Relaxed structures: Ga3AlP4

In Ga3AlP4, one Al atom in 8 was replaced by In or Pb. All runs used one cell of 64 atoms, in which the atoms and the lattice relaxed.

Ga3AlP4 (C2221), relaxed in r2SCAN:
{"group": "C222_1", "cell": {"a": 10.917, "b": 10.919, "c": 5.459}, "sites": [["Al", "4b", 0, 0.3748, 0.25], ["Ga", "4b", 0, 0.1246, 0.75], ["Ga", "8c", 0.2497, 0.1251, 0.2498], ["P", "4a", 0.1249, 0, 0.5], ["P", "4a", 0.1252, 0.5, 0.5], ["P", "8c", 0.1249, 0.2499, 0.9994]]}

Ga3AlP4 (C2221), relaxed in PBEsol:
{"group": "C222_1", "cell": {"a": 10.894, "b": 10.896, "c": 5.446}, "sites": [["Al", "4b", 0, 0.3748, 0.25], ["Ga", "4b", 0, 0.1246, 0.75], ["Ga", "8c", 0.2496, 0.1251, 0.2499], ["P", "4a", 0.1248, 0, 0.5], ["P", "4a", 0.1255, 0.5, 0.5], ["P", "8c", 0.125, 0.2497, 0.9991]]}

Ga3AlP4 (C2221), relaxed in r2SCAN+rVV10:
{"group": "C222_1", "cell": {"a": 10.89, "b": 10.892, "c": 5.445}, "sites": [["Al", "4b", 0, 0.3748, 0.25], ["Ga", "4b", 0, 0.1246, 0.75], ["Ga", "8c", 0.2496, 0.1251, 0.2498], ["P", "4a", 0.1249, 0, 0.5], ["P", "4a", 0.1253, 0.5, 0.5], ["P", "8c", 0.125, 0.2498, 0.9993]]}

Ga3AlP4 (C2221), relaxed in HSE06:
{"group": "C222_1", "cell": {"a": 10.935, "b": 10.937, "c": 5.469}, "sites": [["Al", "4b", 0, 0.375, 0.25], ["Ga", "4b", 0, 0.1248, 0.75], ["Ga", "8c", 0.2498, 0.1251, 0.25], ["P", "4a", 0.1248, 0.5, 0.5], ["P", "4a", 0.1249, 0, 0.5], ["P", "8c", 0.1248, 0.25, 0]]}

In substituting for Al in Ga3AlP4 (C2221), 1 in 8, relaxed in r2SCAN:
{"group": "C2", "cell": {"a": 24.468, "b": 10.944, "c": 10.945, "beta": 116.57}, "sites": [["Al", "2a", 0, 0.7499, 0], ["Al", "4c", 0.125, 0.9999, 0.1254], ["Al", "4c", 0.126, 0.5023, 0.6259], ["Al", "4c", 0.2499, 0.2498, 0.7499], ["Ga", "2a", 0, 0.2503, 0], ["Ga", "2b", 0, 0.7503, 0.5], ["Ga", "4c", 0.0002, 0.5021, 0.2476], ["Ga", "4c", 0.0002, 0.998, 0.7519], ["Ga", "4c", 0.1249, 0.7495, 0.8749], ["Ga", "4c", 0.125, 0.4999, 0.1247], ["Ga", "4c", 0.1251, 0.7502, 0.3752], ["Ga", "4c", 0.126, 0.2501, 0.3734], ["Ga", "4c", 0.126, 0.9975, 0.6263], ["Ga", "4c", 0.1261, 0.2496, 0.8788], ["Ga", "4c", 0.2499, 0.4997, 0.9999], ["Ga", "4c", 0.2499, 0.0004, 0.5005], ["Ga", "4c", 0.25, 0.7503, 0.75], ["In", "2b", 0, 0.2502, 0.5], ["P", "4c", 0.0623, 0.625, 0.6873], ["P", "4c", 0.0623, 0.1251, 0.1873], ["P", "4c", 0.0625, 0.875, 0.4376], ["P", "4c", 0.0625, 0.375, 0.9377], ["P", "4c", 0.0627, 0.8738, 0.9387], ["P", "4c", 0.0629, 0.6261, 0.1865], ["P", "4c", 0.0662, 0.1179, 0.6983], ["P", "4c", 0.0662, 0.3824, 0.4336], ["P", "4c", 0.1872, 0.125, 0.5624], ["P", "4c", 0.1873, 0.3748, 0.8125], ["P", "4c", 0.1875, 0.6247, 0.0625], ["P", "4c", 0.1877, 0.8751, 0.313], ["P", "4c", 0.188, 0.8736, 0.8136], ["P", "4c", 0.1881, 0.3756, 0.3114], ["P", "4c", 0.1881, 0.6265, 0.5626], ["P", "4c", 0.1882, 0.1244, 0.0648]]}

In substituting for Al in Ga3AlP4 (C2221), 1 in 8, relaxed in PBEsol:
{"group": "C2", "cell": {"a": 24.411, "b": 10.92, "c": 10.922, "beta": 116.57}, "sites": [["Al", "2a", 0, 0.7499, 0], ["Al", "4c", 0.125, 0.9999, 0.1254], ["Al", "4c", 0.126, 0.5023, 0.626], ["Al", "4c", 0.25, 0.2498, 0.75], ["Ga", "2a", 0, 0.2504, 0], ["Ga", "2b", 0, 0.7504, 0.5], ["Ga", "4c", 0.0001, 0.9981, 0.7517], ["Ga", "4c", 0.0001, 0.5021, 0.2474], ["Ga", "4c", 0.125, 0.7495, 0.8748], ["Ga", "4c", 0.125, 0.7502, 0.3752], ["Ga", "4c", 0.125, 0.4998, 0.1247], ["Ga", "4c", 0.126, 0.9975, 0.6262], ["Ga", "4c", 0.126, 0.25, 0.3733], ["Ga", "4c", 0.1261, 0.2496, 0.8789], ["Ga", "4c", 0.2499, 0.4998, 0], ["Ga", "4c", 0.2499, 0.0004, 0.5006], ["Ga", "4c", 0.2499, 0.7504, 0.7499], ["In", "2b", 0, 0.2503, 0.5], ["P", "4c", 0.0622, 0.6252, 0.6873], ["P", "4c", 0.0622, 0.1252, 0.1873], ["P", "4c", 0.0625, 0.875, 0.4377], ["P", "4c", 0.0625, 0.375, 0.9377], ["P", "4c", 0.0627, 0.8739, 0.9384], ["P", "4c", 0.0629, 0.6259, 0.1867], ["P", "4c", 0.0661, 0.3823, 0.4334], ["P", "4c", 0.0662, 0.118, 0.6981], ["P", "4c", 0.1871, 0.1248, 0.5622], ["P", "4c", 0.1873, 0.3747, 0.8128], ["P", "4c", 0.1874, 0.6246, 0.0623], ["P", "4c", 0.1877, 0.8751, 0.3133], ["P", "4c", 0.188, 0.8736, 0.8135], ["P", "4c", 0.188, 0.3757, 0.3114], ["P", "4c", 0.1882, 0.6266, 0.5625], ["P", "4c", 0.1883, 0.1245, 0.0648]]}

In substituting for Al in Ga3AlP4 (C2221), 1 in 8, relaxed in r2SCAN+rVV10:
{"group": "C2", "cell": {"a": 24.405, "b": 10.916, "c": 10.917, "beta": 116.57}, "sites": [["Al", "2a", 0, 0.7498, 0], ["Al", "4c", 0.125, 0.9999, 0.1254], ["Al", "4c", 0.126, 0.5024, 0.6259], ["Al", "4c", 0.25, 0.2498, 0.75], ["Ga", "2a", 0, 0.2504, 0], ["Ga", "2b", 0, 0.7503, 0.5], ["Ga", "4c", 0.0001, 0.5021, 0.2475], ["Ga", "4c", 0.0001, 0.9981, 0.7517], ["Ga", "4c", 0.1249, 0.7495, 0.8748], ["Ga", "4c", 0.125, 0.4998, 0.1247], ["Ga", "4c", 0.125, 0.7502, 0.3752], ["Ga", "4c", 0.126, 0.2501, 0.3733], ["Ga", "4c", 0.126, 0.9975, 0.6262], ["Ga", "4c", 0.1261, 0.2496, 0.8789], ["Ga", "4c", 0.2499, 0.4998, 0], ["Ga", "4c", 0.2499, 0.0004, 0.5006], ["Ga", "4c", 0.25, 0.7504, 0.75], ["In", "2b", 0, 0.2502, 0.5], ["P", "4c", 0.0623, 0.6251, 0.6873], ["P", "4c", 0.0623, 0.1252, 0.1873], ["P", "4c", 0.0625, 0.875, 0.4376], ["P", "4c", 0.0625, 0.375, 0.9377], ["P", "4c", 0.0627, 0.8738, 0.9386], ["P", "4c", 0.0629, 0.626, 0.1866], ["P", "4c", 0.0662, 0.3824, 0.4335], ["P", "4c", 0.0662, 0.1178, 0.6983], ["P", "4c", 0.1872, 0.1249, 0.5623], ["P", "4c", 0.1873, 0.3748, 0.8126], ["P", "4c", 0.1875, 0.6247, 0.0624], ["P", "4c", 0.1877, 0.8751, 0.3131], ["P", "4c", 0.188, 0.8736, 0.8135], ["P", "4c", 0.1881, 0.3757, 0.3114], ["P", "4c", 0.1882, 0.6266, 0.5626], ["P", "4c", 0.1882, 0.1244, 0.0648]]}

In substituting for Al in Ga3AlP4 (C2221), 1 in 8, relaxed in HSE06:
{"group": "C2", "cell": {"a": 24.512, "b": 10.962, "c": 10.963, "beta": 116.56}, "sites": [["Al", "2a", 0, 0.75, 0], ["Al", "4c", 0.125, 0.9998, 0.1254], ["Al", "4c", 0.126, 0.5022, 0.6259], ["Al", "4c", 0.25, 0.2499, 0.75], ["Ga", "2a", 0, 0.2502, 0], ["Ga", "2b", 0, 0.7501, 0.5], ["Ga", "4c", 0.0001, 0.5021, 0.2477], ["Ga", "4c", 0.0001, 0.998, 0.752], ["Ga", "4c", 0.125, 0.7495, 0.8751], ["Ga", "4c", 0.125, 0.7503, 0.375], ["Ga", "4c", 0.125, 0.5, 0.1247], ["Ga", "4c", 0.126, 0.9976, 0.6263], ["Ga", "4c", 0.126, 0.2502, 0.3736], ["Ga", "4c", 0.1261, 0.2496, 0.8786], ["Ga", "4c", 0.2499, 0.4997, 0.9997], ["Ga", "4c", 0.2499, 0.0004, 0.5004], ["Ga", "4c", 0.25, 0.7502, 0.75], ["In", "2b", 0, 0.2504, 0.5], ["P", "4c", 0.0625, 0.6249, 0.6874], ["P", "4c", 0.0625, 0.875, 0.4376], ["P", "4c", 0.0625, 0.1249, 0.1873], ["P", "4c", 0.0625, 0.375, 0.9376], ["P", "4c", 0.0627, 0.6263, 0.1862], ["P", "4c", 0.0627, 0.8738, 0.9391], ["P", "4c", 0.066, 0.1181, 0.6978], ["P", "4c", 0.0661, 0.3823, 0.434], ["P", "4c", 0.1873, 0.3748, 0.8121], ["P", "4c", 0.1874, 0.1251, 0.5627], ["P", "4c", 0.1877, 0.8751, 0.3127], ["P", "4c", 0.1877, 0.6249, 0.0627], ["P", "4c", 0.188, 0.6264, 0.5625], ["P", "4c", 0.188, 0.8736, 0.8136], ["P", "4c", 0.188, 0.1242, 0.0648], ["P", "4c", 0.1881, 0.3757, 0.3115]]}

Pb substituting for Al in Ga3AlP4 (C2221), 1 in 8, relaxed in r2SCAN:
{"group": "C2", "cell": {"a": 24.504, "b": 10.972, "c": 10.972, "beta": 116.6}, "sites": [["Al", "2b", 0, 0.2501, 0.5], ["Al", "4c", 0.125, 0.0004, 0.6246], ["Al", "4c", 0.1269, 0.4957, 0.1271], ["Al", "4c", 0.25, 0.7502, 0.2499], ["Ga", "2a", 0, 0.2498, 0], ["Ga", "2b", 0, 0.7497, 0.5], ["Ga", "4c", 0, 0.0041, 0.7463], ["Ga", "4c", 0, 0.4959, 0.2547], ["Ga", "4c", 0.1249, 0.2505, 0.8748], ["Ga", "4c", 0.1251, 0.4999, 0.6255], ["Ga", "4c", 0.1251, 0.2498, 0.3753], ["Ga", "4c", 0.1268, 0.0043, 0.1268], ["Ga", "4c", 0.1268, 0.7501, 0.3813], ["Ga", "4c", 0.1269, 0.7504, 0.8725], ["Ga", "4c", 0.2499, 0.5004, 0], ["Ga", "4c", 0.2499, 0.9995, 0.4992], ["Ga", "4c", 0.2499, 0.2496, 0.2499], ["P", "4c", 0.0623, 0.375, 0.9372], ["P", "4c", 0.0624, 0.875, 0.4375], ["P", "4c", 0.0625, 0.1252, 0.1874], ["P", "4c", 0.0625, 0.625, 0.6873], ["P", "4c", 0.0629, 0.1272, 0.6858], ["P", "4c", 0.063, 0.3729, 0.4405], ["P", "4c", 0.0694, 0.8894, 0.9301], ["P", "4c", 0.0698, 0.6098, 0.21], ["P", "4c", 0.1872, 0.875, 0.3119], ["P", "4c", 0.1872, 0.6254, 0.0622], ["P", "4c", 0.1876, 0.3754, 0.8128], ["P", "4c", 0.1878, 0.1248, 0.5624], ["P", "4c", 0.1884, 0.1275, 0.0623], ["P", "4c", 0.1884, 0.6239, 0.5661], ["P", "4c", 0.1886, 0.3723, 0.3146], ["P", "4c", 0.1886, 0.876, 0.8109], ["Pb", "2a", 0, 0.7491, 0]]}

Pb substituting for Al in Ga3AlP4 (C2221), 1 in 8, relaxed in PBEsol:
{"group": "C2", "cell": {"a": 24.435, "b": 10.949, "c": 10.949, "beta": 116.62}, "sites": [["Al", "2a", 0, 0.7499, 0], ["Al", "4c", 0.125, 0.9997, 0.1254], ["Al", "4c", 0.1269, 0.5042, 0.6271], ["Al", "4c", 0.25, 0.7498, 0.2499], ["Ga", "2a", 0, 0.2504, 0], ["Ga", "2b", 0, 0.7502, 0.5], ["Ga", "4c", 0.0001, 0.5042, 0.7549], ["Ga", "4c", 0.0001, 0.9959, 0.2465], ["Ga", "4c", 0.125, 0.7495, 0.875], ["Ga", "4c", 0.1251, 0.7501, 0.375], ["Ga", "4c", 0.1251, 0.5, 0.1248], ["Ga", "4c", 0.1268, 0.9957, 0.6266], ["Ga", "4c", 0.1269, 0.2496, 0.3724], ["Ga", "4c", 0.1269, 0.2499, 0.8814], ["Ga", "4c", 0.2499, 0.7505, 0.7499], ["Ga", "4c", 0.25, 0.5004, 0.4993], ["Ga", "4c", 0.25, 0.4997, 0], ["P", "4c", 0.0622, 0.6252, 0.6875], ["P", "4c", 0.0623, 0.1251, 0.1871], ["P", "4c", 0.0625, 0.8748, 0.4376], ["P", "4c", 0.0625, 0.375, 0.9379], ["P", "4c", 0.0629, 0.8728, 0.9397], ["P", "4c", 0.0632, 0.6269, 0.1859], ["P", "4c", 0.0693, 0.1108, 0.7083], ["P", "4c", 0.0696, 0.3899, 0.4295], ["P", "4c", 0.1872, 0.1248, 0.5623], ["P", "4c", 0.1873, 0.3746, 0.8127], ["P", "4c", 0.1875, 0.6245, 0.0622], ["P", "4c", 0.1878, 0.8752, 0.3134], ["P", "4c", 0.1883, 0.8727, 0.8143], ["P", "4c", 0.1883, 0.3761, 0.3108], ["P", "4c", 0.1886, 0.6276, 0.5624], ["P", "4c", 0.1886, 0.1241, 0.0661], ["Pb", "2b", 0, 0.2509, 0.5]]}

Pb substituting for Al in Ga3AlP4 (C2221), 1 in 8, relaxed in r2SCAN+rVV10:
{"group": "C2", "cell": {"a": 24.436, "b": 10.944, "c": 10.943, "beta": 116.6}, "sites": [["Al", "2b", 0, 0.9998, 0.5], ["Al", "4c", 0.125, 0.2497, 0.6255], ["Al", "4c", 0.1269, 0.7543, 0.1269], ["Al", "4c", 0.25, 0.4998, 0.25], ["Ga", "2a", 0, 0.0002, 0], ["Ga", "2b", 0, 0.5004, 0.5], ["Ga", "4c", 0, 0.7541, 0.2547], ["Ga", "4c", 0.0001, 0.2459, 0.7464], ["Ga", "4c", 0.1249, 0.9995, 0.375], ["Ga", "4c", 0.1251, 0.75, 0.6247], ["Ga", "4c", 0.1251, 0.0002, 0.875], ["Ga", "4c", 0.1268, 0.2456, 0.1268], ["Ga", "4c", 0.1268, 0.4998, 0.8723], ["Ga", "4c", 0.1269, 0.4998, 0.3814], ["Ga", "4c", 0.2499, 0.7497, 0.4999], ["Ga", "4c", 0.2499, 0.0005, 0.25], ["Ga", "4c", 0.25, 0.2504, 0.0007], ["P", "4c", 0.0623, 0.8751, 0.1874], ["P", "4c", 0.0623, 0.375, 0.6872], ["P", "4c", 0.0625, 0.1248, 0.9376], ["P", "4c", 0.0625, 0.625, 0.4378], ["P", "4c", 0.0629, 0.1228, 0.4399], ["P", "4c", 0.0631, 0.877, 0.6857], ["P", "4c", 0.0694, 0.3606, 0.2087], ["P", "4c", 0.0697, 0.6401, 0.9295], ["P", "4c", 0.1871, 0.375, 0.0623], ["P", "4c", 0.1872, 0.6247, 0.3124], ["P", "4c", 0.1876, 0.8746, 0.5624], ["P", "4c", 0.1878, 0.1252, 0.8133], ["P", "4c", 0.1883, 0.1226, 0.3143], ["P", "4c", 0.1884, 0.6261, 0.8107], ["P", "4c", 0.1886, 0.8777, 0.0625], ["P", "4c", 0.1886, 0.3741, 0.5662], ["Pb", "2a", 0, 0.5007, 0]]}

Pb substituting for Al in Ga3AlP4 (C2221), 1 in 8, relaxed in HSE06:
{"group": "C2", "cell": {"a": 24.562, "b": 10.986, "c": 10.983, "beta": 116.56}, "sites": [["Al", "2b", 0, 0, 0.5], ["Al", "4c", 0.125, 0.2495, 0.6254], ["Al", "4c", 0.127, 0.7541, 0.127], ["Al", "4c", 0.25, 0, 0.75], ["Ga", "2a", 0, 0, 0], ["Ga", "2b", 0, 0.5002, 0.5], ["Ga", "4c", 0, 0.2462, 0.2537], ["Ga", "4c", 0, 0.7538, 0.7459], ["Ga", "4c", 0.125, 0.9996, 0.3753], ["Ga", "4c", 0.125, 0.7503, 0.6247], ["Ga", "4c", 0.125, 0.0001, 0.8747], ["Ga", "4c", 0.1269, 0.2458, 0.1269], ["Ga", "4c", 0.127, 0.4998, 0.8727], ["Ga", "4c", 0.127, 0.4998, 0.3813], ["Ga", "4c", 0.25, 0.7503, 0.9996], ["Ga", "4c", 0.25, 0.0003, 0.25], ["Ga", "4c", 0.25, 0.2497, 0.5002], ["P", "4c", 0.0625, 0.8749, 0.1875], ["P", "4c", 0.0625, 0.1248, 0.9375], ["P", "4c", 0.0625, 0.3748, 0.6872], ["P", "4c", 0.0625, 0.625, 0.4377], ["P", "4c", 0.0628, 0.8771, 0.6854], ["P", "4c", 0.0628, 0.1229, 0.4401], ["P", "4c", 0.0694, 0.3612, 0.2081], ["P", "4c", 0.0698, 0.6396, 0.9306], ["P", "4c", 0.1874, 0.6248, 0.3122], ["P", "4c", 0.1874, 0.3751, 0.0627], ["P", "4c", 0.1877, 0.1252, 0.8127], ["P", "4c", 0.1877, 0.8748, 0.5627], ["P", "4c", 0.1883, 0.1226, 0.3144], ["P", "4c", 0.1884, 0.8774, 0.0625], ["P", "4c", 0.1884, 0.6261, 0.8108], ["P", "4c", 0.1884, 0.3739, 0.5661], ["Pb", "2a", 0, 0.5008, 0]]}
